Relaxed structures: TiC

Films of TiC with (001) faces were cut to different thicknesses. Each has the bulk's composition, and bare surfaces. The in-plane lattice was held at the bulk's, and all atoms relaxed.

The (001) surface of TiC (Fm-3m), 6.4 Å film, relaxed in r2SCAN (VASP):
6
Lattice="3.0639 0 0 0 3.0639 0 0 0 17.2979" pbc="T T F"
C 0 0 6.473
Ti 1.532 1.532 6.561
Ti 0 0 8.649
C 1.532 1.532 8.649
Ti 1.532 1.532 10.737
C 0 0 10.825

The (001) surface of TiC (Fm-3m), 8.6 Å film, relaxed in r2SCAN (VASP):
8
Lattice="3.0639 0 0 0 3.0639 0 0 0 19.4469" pbc="T T F"
C 0 0 6.447
Ti 1.532 1.532 6.552
C 1.532 1.532 8.638
Ti 0 0 8.656
C 0 0 10.809
Ti 1.532 1.532 10.791
Ti 0 0 12.895
C 1.532 1.532 13

The (001) surface of TiC (Fm-3m), 10.7 Å film, relaxed in r2SCAN (VASP):
10
Lattice="3.0639 0 0 0 3.0639 0 0 0 21.5959" pbc="T T F"
C 0 0 6.436
Ti 1.532 1.532 6.54
Ti 0 0 8.649
C 1.532 1.532 8.621
C 0 0 10.798
Ti 1.532 1.532 10.798
Ti 0 0 12.946
C 1.532 1.532 12.974
Ti 1.532 1.532 15.056
C 0 0 15.16

The (001) surface of TiC (Fm-3m), 12.9 Å film, relaxed in r2SCAN (VASP):
12
Lattice="3.0639 0 0 0 3.0639 0 0 0 23.7448" pbc="T T F"
C 0 0 6.426
Ti 1.532 1.532 6.536
Ti 0 0 8.647
C 1.532 1.532 8.614
C 0 0 10.78
Ti 1.532 1.532 10.794
Ti 0 0 12.95
C 1.532 1.532 12.964
C 0 0 15.131
Ti 1.532 1.532 15.098
Ti 0 0 17.209
C 1.532 1.532 17.319
